Relaxed structures: HfNiSi3

Biaxial strain was applied to HfNiSi3 in the (100) plane. Positive strain is tensile. Indices refer to the conventional cell of the ordered crystal (P2/m). The atoms and the rest of the lattice relaxed, so that the only stress is the imposed one.

HfNiSi3 (P2/m), relaxed in HSE06:
{"group": "P2/m", "cell": {"a": 3.871, "b": 3.765, "c": 10.233, "beta": 100.9}, "sites": [["Hf", "2m", 0.173, 0, 0.3461], ["Ni", "2n", 0.3877, 0.5, 0.7733], ["Si", "2m", 0.4398, 0, 0.8846], ["Si", "2n", 0.0577, 0.5, 0.1163], ["Si", "2n", 0.28, 0.5, 0.56]]}

HfNiSi3 (P2/m), -1.6% biaxial strain in the (100) plane, relaxed in r2SCAN:
{"group": "P2/m", "cell": {"a": 3.919, "b": 3.706, "c": 10.084, "beta": 100.54}, "sites": [["Hf", "2m", 0.1726, 0, 0.3453], ["Ni", "2n", 0.3964, 0.5, 0.7724], ["Si", "2m", 0.417, 0, 0.8848], ["Si", "2n", 0.0561, 0.5, 0.1177], ["Si", "2n", 0.2774, 0.5, 0.558]]}

HfNiSi3 (P2/m), -1.6% biaxial strain in the (100) plane, relaxed in PBEsol:
{"group": "P2/m", "cell": {"a": 3.903, "b": 3.684, "c": 10.082, "beta": 100.45}, "sites": [["Hf", "2m", 0.1724, 0, 0.3451], ["Ni", "2n", 0.3897, 0.5, 0.7716], ["Si", "2m", 0.4301, 0, 0.885], ["Si", "2n", 0.0599, 0.5, 0.1176], ["Si", "2n", 0.2774, 0.5, 0.5578]]}

HfNiSi3 (P2/m), -1.6% biaxial strain in the (100) plane, relaxed in HSE06:
{"group": "P2/m", "cell": {"a": 3.91, "b": 3.705, "c": 10.07, "beta": 100.5}, "sites": [["Hf", "2m", 0.1723, 0, 0.345], ["Ni", "2n", 0.394, 0.5, 0.7728], ["Si", "2m", 0.4226, 0, 0.8849], ["Si", "2n", 0.0577, 0.5, 0.1173], ["Si", "2n", 0.2776, 0.5, 0.5584]]}

HfNiSi3 (P2/m), -0.8% biaxial strain in the (100) plane, relaxed in r2SCAN:
{"group": "P2/m", "cell": {"a": 3.895, "b": 3.737, "c": 10.166, "beta": 100.72}, "sites": [["Hf", "2m", 0.1729, 0, 0.3458], ["Ni", "2n", 0.3899, 0.5, 0.7725], ["Si", "2m", 0.4334, 0, 0.8845], ["Si", "2n", 0.0577, 0.5, 0.1172], ["Si", "2n", 0.2787, 0.5, 0.5587]]}

HfNiSi3 (P2/m), -0.8% biaxial strain in the (100) plane, relaxed in HSE06:
{"group": "P2/m", "cell": {"a": 3.89, "b": 3.735, "c": 10.152, "beta": 100.71}, "sites": [["Hf", "2m", 0.1726, 0, 0.3455], ["Ni", "2n", 0.3901, 0.5, 0.773], ["Si", "2m", 0.4334, 0, 0.8847], ["Si", "2n", 0.0578, 0.5, 0.1168], ["Si", "2n", 0.2789, 0.5, 0.5592]]}

HfNiSi3 (P2/m), +0.8% biaxial strain in the (100) plane, relaxed in r2SCAN:
{"group": "P2/m", "cell": {"a": 3.858, "b": 3.797, "c": 10.31, "beta": 100.49}, "sites": [["Hf", "2m", 0.1734, 0, 0.347], ["Ni", "2n", 0.3864, 0.5, 0.773], ["Si", "2m", 0.4435, 0, 0.8843], ["Si", "2n", 0.0589, 0.5, 0.1161], ["Si", "2n", 0.2796, 0.5, 0.5603]]}

HfNiSi3 (P2/m), +0.8% biaxial strain in the (100) plane, relaxed in PBEsol:
{"group": "P2/m", "cell": {"a": 3.844, "b": 3.774, "c": 10.308, "beta": 100.44}, "sites": [["Hf", "2m", 0.1734, 0, 0.3469], ["Ni", "2n", 0.3866, 0.5, 0.7725], ["Si", "2m", 0.4417, 0, 0.8847], ["Si", "2n", 0.0588, 0.5, 0.116], ["Si", "2n", 0.2795, 0.5, 0.5603]]}

HfNiSi3 (P2/m), +0.8% biaxial strain in the (100) plane, relaxed in HSE06:
{"group": "P2/m", "cell": {"a": 3.853, "b": 3.795, "c": 10.296, "beta": 100.49}, "sites": [["Hf", "2m", 0.1733, 0, 0.3466], ["Ni", "2n", 0.3869, 0.5, 0.7736], ["Si", "2m", 0.4425, 0, 0.8846], ["Si", "2n", 0.0587, 0.5, 0.1158], ["Si", "2n", 0.2798, 0.5, 0.5607]]}

HfNiSi3 (P2/m), +1.6% biaxial strain in the (100) plane, relaxed in r2SCAN:
{"group": "P2/m", "cell": {"a": 3.839, "b": 3.827, "c": 10.373, "beta": 100.08}, "sites": [["Hf", "2m", 0.1737, 0, 0.3475], ["Ni", "2n", 0.3876, 0.5, 0.7733], ["Si", "2m", 0.4417, 0, 0.8843], ["Si", "2n", 0.0588, 0.5, 0.1155], ["Si", "2n", 0.2794, 0.5, 0.5611]]}

HfNiSi3 (P2/m), +1.6% biaxial strain in the (100) plane, relaxed in PBEsol:
{"group": "P2/m", "cell": {"a": 3.824, "b": 3.804, "c": 10.371, "beta": 100.02}, "sites": [["Hf", "2m", 0.1738, 0, 0.3474], ["Ni", "2n", 0.3874, 0.5, 0.7727], ["Si", "2m", 0.4401, 0, 0.8846], ["Si", "2n", 0.0591, 0.5, 0.1154], ["Si", "2n", 0.2793, 0.5, 0.5611]]}

HfNiSi3 (P2/m), +1.6% biaxial strain in the (100) plane, relaxed in HSE06:
{"group": "P2/m", "cell": {"a": 3.835, "b": 3.825, "c": 10.359, "beta": 100.08}, "sites": [["Hf", "2m", 0.1736, 0, 0.3471], ["Ni", "2n", 0.3879, 0.5, 0.7738], ["Si", "2m", 0.441, 0, 0.8845], ["Si", "2n", 0.0588, 0.5, 0.1152], ["Si", "2n", 0.2796, 0.5, 0.5615]]}

HfNiSi3 (P2/m), +1.6% biaxial strain in the (100) plane, other dimensions held, relaxed in r2SCAN:
{"group": "P2/m", "cell": {"a": 3.878, "b": 3.827, "c": 10.389, "beta": 100.42}, "sites": [["Hf", "2m", 0.1734, 0, 0.3473], ["Ni", "2n", 0.386, 0.5, 0.7733], ["Si", "2m", 0.4452, 0, 0.8842], ["Si", "2n", 0.0592, 0.5, 0.1161], ["Si", "2n", 0.2797, 0.5, 0.5606]]}

HfNiSi3 (P2/m), +1.6% biaxial strain in the (100) plane, other dimensions held, relaxed in PBEsol:
{"group": "P2/m", "cell": {"a": 3.865, "b": 3.804, "c": 10.388, "beta": 100.39}, "sites": [["Hf", "2m", 0.1735, 0, 0.3471], ["Ni", "2n", 0.3864, 0.5, 0.7728], ["Si", "2m", 0.4428, 0, 0.8845], ["Si", "2n", 0.059, 0.5, 0.1161], ["Si", "2n", 0.2796, 0.5, 0.5606]]}

HfNiSi3 (P2/m), +1.6% biaxial strain in the (100) plane, other dimensions held, relaxed in HSE06:
{"group": "P2/m", "cell": {"a": 3.873, "b": 3.825, "c": 10.375, "beta": 100.43}, "sites": [["Hf", "2m", 0.1734, 0, 0.3468], ["Ni", "2n", 0.387, 0.5, 0.7739], ["Si", "2m", 0.4431, 0, 0.8844], ["Si", "2n", 0.0588, 0.5, 0.1157], ["Si", "2n", 0.2799, 0.5, 0.561]]}
